Relaxed structures: TaRu5

Films of TaRu5 with (10-10) faces were cut to different thicknesses. Each has the bulk's composition, and bare surfaces. Indices refer to the conventional cell of the ordered crystal (P-62m). On the hexagonal axes of the simpler crystal in which Ru and Ta aren't told apart, (10-10) is of the type {11-20}. The in-plane lattice was held at the bulk's, and all atoms relaxed.

TaRu5 (P-62m), relaxed in r2SCAN (VASP):
{"group": "P-62m", "cell": {"a": 4.763, "c": 4.354}, "sites": [["Ru", "2c", "1/3", "2/3", 0], ["Ru", "3g", 0, 0.347, 0.5], ["Ta", "1a", 0, 0, 0]]}

TaRu5 (P-62m), relaxed in PBEsol (Quantum ESPRESSO):
{"group": "P-62m", "cell": {"a": 4.732, "c": 4.326}, "sites": [["Ru", "2c", "1/3", "2/3", 0], ["Ru", "3g", 0, 0.3468, 0.5], ["Ta", "1a", 0, 0, 0]]}

The (10-10) surface of TaRu5 (P-62m), 4.1 Å film, relaxed in r2SCAN (VASP):
6
Lattice="4.7625 0 0 0 4.3539 0 0 0 15.8414" pbc="T T F"
Ru 4.545 0 6.668
Ru 3.38 2.177 6.673
Ta 2.296 0 7.921
Ru 0.904 2.177 7.921
Ru 4.545 0 9.174
Ru 3.38 2.177 9.169

The (10-10) surface of TaRu5 (P-62m), 4.1 Å film, relaxed in PBEsol (Quantum ESPRESSO):
6
Lattice="4.7325 0 0 0 4.3263 0 0 0 15.8414" pbc="T T F"
Ru 4.532 0 6.677
Ru 3.347 2.163 6.68
Ta 2.286 0 7.921
Ru 0.885 2.163 7.921
Ru 4.532 0 9.164
Ru 3.347 2.163 9.162

The (10-10) surface of TaRu5 (P-62m), 8.2 Å film, relaxed in r2SCAN (VASP):
12
Lattice="4.7625 0 0 0 4.3539 0 0 0 19.9421" pbc="T T F"
Ru 4.59 0 6.632
Ru 3.332 2.177 6.609
Ta 2.375 0 7.888
Ru 0.787 2.177 7.952
Ru 0.004 0 9.292
Ru 3.199 2.177 9.306
Ru 0.818 2.177 10.636
Ru 2.386 0 10.651
Ru 3.168 2.177 11.99
Ta 4.756 0 12.054
Ru 2.209 0 13.31
Ru 0.95 2.177 13.333

The (10-10) surface of TaRu5 (P-62m), 8.2 Å film, relaxed in PBEsol (Quantum ESPRESSO):
12
Lattice="4.7325 0 0 0 4.3263 0 0 0 19.9421" pbc="T T F"
Ru 3.299 2.163 6.637
Ru 4.594 0 6.664
Ta 2.359 0 7.884
Ru 0.777 2.163 7.97
Ru 4.731 0 9.299
Ru 3.17 2.163 9.309
Ru 2.365 0 10.643
Ru 0.804 2.163 10.633
Ru 3.143 2.163 11.972
Ta 4.726 0 12.058
Ru 2.227 0 13.278
Ru 0.933 2.163 13.305

The (10-10) surface of TaRu5 (P-62m), 12.3 Å film, relaxed in r2SCAN (VASP):
18
Lattice="4.7625 0 0 0 4.3539 0 0 0 24.0428" pbc="T T F"
Ru 4.553 0 6.582
Ru 3.348 2.177 6.611
Ta 2.371 0 7.89
Ru 0.794 2.177 7.93
Ru 0.003 0 9.264
Ru 3.208 2.177 9.294
Ru 2.385 0 10.647
Ru 0.829 2.177 10.6
Ta 4.762 0 12.021
Ru 3.118 2.177 12.021
Ru 2.385 0 13.396
Ru 0.829 2.177 13.443
Ru 3.208 2.177 14.749
Ru 0.003 0 14.779
Ru 0.794 2.177 16.113
Ta 2.371 0 16.153
Ru 3.348 2.177 17.432
Ru 4.553 0 17.461

The (10-10) surface of TaRu5 (P-62m), 12.3 Å film, relaxed in PBEsol (Quantum ESPRESSO):
18
Lattice="4.7325 0 0 0 4.3263 0 0 0 24.0428" pbc="T T F"
Ru 4.562 0 6.633
Ru 3.314 2.163 6.656
Ta 2.358 0 7.898
Ru 0.785 2.163 7.963
Ru 0 0 9.288
Ru 3.177 2.163 9.315
Ru 0.82 2.163 10.613
Ru 2.366 0 10.658
Ta 4.73 0 12.021
Ru 3.095 2.163 12.021
Ru 2.366 0 13.385
Ru 0.82 2.163 13.429
Ru 3.177 2.163 14.727
Ru 0 0 14.755
Ta 2.358 0 16.145
Ru 0.785 2.163 16.08
Ru 4.562 0 17.409
Ru 3.314 2.163 17.387

The (10-10) surface of TaRu5 (P-62m), 16.4 Å film, relaxed in r2SCAN (VASP):
24
Lattice="4.7625 0 0 0 4.3539 0 0 0 28.1435" pbc="T T F"
Ru 4.555 0 6.576
Ru 3.348 2.177 6.609
Ta 2.362 0 7.873
Ru 0.793 2.177 7.925
Ru 0.003 0 9.266
Ru 3.207 2.177 9.285
Ru 2.381 0 10.627
Ru 0.827 2.177 10.59
Ta 0.005 0 12.014
Ru 3.116 2.177 11.998
Ru 2.384 0 13.376
Ru 0.832 2.177 13.444
Ru 3.213 2.177 14.699
Ru 0.003 0 14.768
Ta 2.386 0 16.13
Ru 0.735 2.177 16.145
Ru 0 0 17.517
Ru 3.208 2.177 17.553
Ru 2.384 0 18.878
Ru 0.826 2.177 18.859
Ru 3.174 2.177 20.219
Ta 4.743 0 20.271
Ru 0.967 2.177 21.534
Ru 2.174 0 21.567

The (10-10) surface of TaRu5 (P-62m), 16.4 Å film, relaxed in PBEsol (Quantum ESPRESSO):
24
Lattice="4.7325 0 0 0 4.3263 0 0 0 28.1435" pbc="T T F"
Ru 4.563 0 6.636
Ru 3.317 2.163 6.661
Ta 2.351 0 7.893
Ru 0.785 2.163 7.969
Ru 4.731 0 9.296
Ru 3.18 2.163 9.314
Ru 2.364 0 10.648
Ru 0.818 2.163 10.614
Ta 0.002 0 12.028
Ru 3.094 2.163 12.011
Ru 2.367 0 13.379
Ru 0.823 2.163 13.446
Ru 3.189 2.163 14.697
Ru 0 0 14.765
Ta 2.369 0 16.115
Ru 0.728 2.163 16.133
Ru 4.73 0 17.496
Ru 3.184 2.163 17.529
Ru 2.365 0 18.848
Ru 0.814 2.163 18.829
Ru 3.152 2.163 20.175
Ta 4.717 0 20.25
Ru 2.197 0 21.508
Ru 0.951 2.163 21.482
